Relaxed structures: HfO2

In HfO2, every Hf atom was replaced by Ti, V or Zr. Each began in the structure of HfO2, and the atoms and the lattice relaxed within its symmetry.

TiO2 (P21/c), held on the lattice of HfO2, relaxed in PBE (doubtful):
{"group": "P2_1/c", "cell": {"a": 5.161, "b": 5.212, "c": 5.352, "beta": 99.66}, "sites": [["O", "4e", 0.0715, 0.1826, 0.8838], ["O", "4e", 0.4703, 0.7061, 0.8615], ["Ti", "4e", 0.2658, 0.0943, 0.2201]]}
